Crystal record: KMnVO4 (Pnma)

The starting structure is that of NaMnVO4 (Pnma), with Na replaced by K.

Method
VASP relaxed the atoms and the lattice in PBE+U, with PBE PAW potentials (O, K_sv, V_pv, Mn_pv), a 520 eV cutoff, Gaussian smearing of 0.05 eV, U = 3.25 eV on V d, U = 3.9 eV on Mn d and 3×3×4 k-points along the computed cell's own vectors. r2SCAN was run once at that geometry, with no U, from the same starting spins. The spins are collinear and spin–orbit coupling is left out, so no moment has an orbital part. An atom's moment is the part within a sphere round it, so the atoms' moments needn't add up to the cell's. In a test, such moments on V to Ni lay typically 0.2 to 0.4 μB from measured ordered moments. In a test, a search of spin orders like the one below ended with antiparallel spins for three in four known antiferromagnets, and with parallel ones for seven in eight ferromagnets.

Computing times, on virtual CPUs of a shared server
Method | k-points | Work | Runs | Total CPU time
PBE+U (VASP) | 3×3×4 | 1 cell of 28 atoms, relaxed | 6 | 3.5 h
r2SCAN (VASP) | 3×3×4 | 1 cell of 28 atoms, fixed geometry | 1 | 66 min
A total includes any relaxation, mostly from another method's geometry, and further runs for band edges, spin states, other properties or references, whose cells and meshes can differ.

A machine-learned potential finds that the relaxed structure, once disturbed, distorts and gains about 14 meV per atom or more. The PBE+U formation energy is against the pure elements, each relaxed by the same method but with no U on V or Mn. It includes the fitted corrections of Wang et al. (2021) that the Materials Project uses: −0.687 eV for each O, −1.700 eV for each V and −1.668 eV for each Mn. In a test on known compounds, such values lay typically 0.05 eV per atom from measured enthalpies, and over 0.18 in one case of ten. It doesn't show whether the crystal is stable against other compounds.

Results
Property | Method and value
Net spin moment of the 28-atom cell | PBE+U gives 0.00 μB, r2SCAN gives 0.00 μB
Formation energy | PBE+U gives −2.291 eV/atom
Volume | PBE+U gives 14.52 Å³ per atom

In PBE+U the state given has antiparallel spins that cancel, and a gap at the computed k-points. Its spins started with sizes of 5 μB on Mn. The crystal was first relaxed from a start with parallel spins, and two other patterns of signs were then tried at that geometry. The lower lay 5 meV per atom of Mn below the first state, so it was relaxed in its turn and is the one given. The first had parallel spins, with a net moment of 20.00 μB for this cell. So small a difference leaves the true order open. The relaxation kept the symmetry of the atoms and their starting spins. Any distortions of under 0.02 Å were then averaged out.

Structure
The crystal is orthorhombic (Pnma). Its 28-atom cell in fractional coordinates:
a, b, c = 9.748, 7.402, 5.636 Å; α, β, γ = 90°, 90°, 90°
O 0.3617 0.25 0.9594
O 0.8617 0.25 0.5406
O 0.6383 0.75 0.0406
O 0.1383 0.75 0.4594
O 0.1082 0.25 0.2432
O 0.6082 0.25 0.2568
O 0.8918 0.75 0.7568
O 0.3918 0.75 0.7432
O 0.1198 0.4324 0.7927
O 0.6198 0.0676 0.7073
O 0.8802 0.9324 0.2073
O 0.3802 0.5676 0.2927
O 0.8802 0.5676 0.2073
O 0.3802 0.9324 0.2927
O 0.1198 0.0676 0.7927
O 0.6198 0.4324 0.7073
K 0.1513 0.75 0.977
K 0.6513 0.75 0.523
K 0.8487 0.25 0.023
K 0.3487 0.25 0.477
V 0.1784 0.25 0.9568
V 0.6784 0.25 0.5432
V 0.8216 0.75 0.0432
V 0.3216 0.75 0.4568
Mn 0 0.5 0.5
Mn 0.5 0.5 0
Mn 0.5 0 0
Mn 0 0 0.5

Spin moments in μB, in the same order of atoms:
PBE+U: 0.00 0.00 0.00 0.00 0.00 0.00 0.00 0.00 −0.01 −0.01 0.01 0.01 −0.01 −0.01 0.01 0.01 0.00 0.00 0.00 0.00 0.00 0.00 0.00 0.00 4.61 −4.61 4.61 −4.61
r2SCAN: 0.00 0.00 0.00 0.00 0.00 0.00 0.00 0.00 0.00 0.00 0.00 0.00 0.00 0.00 0.00 0.00 0.00 0.00 0.00 0.00 0.00 0.00 0.00 0.00 4.52 −4.52 4.52 −4.52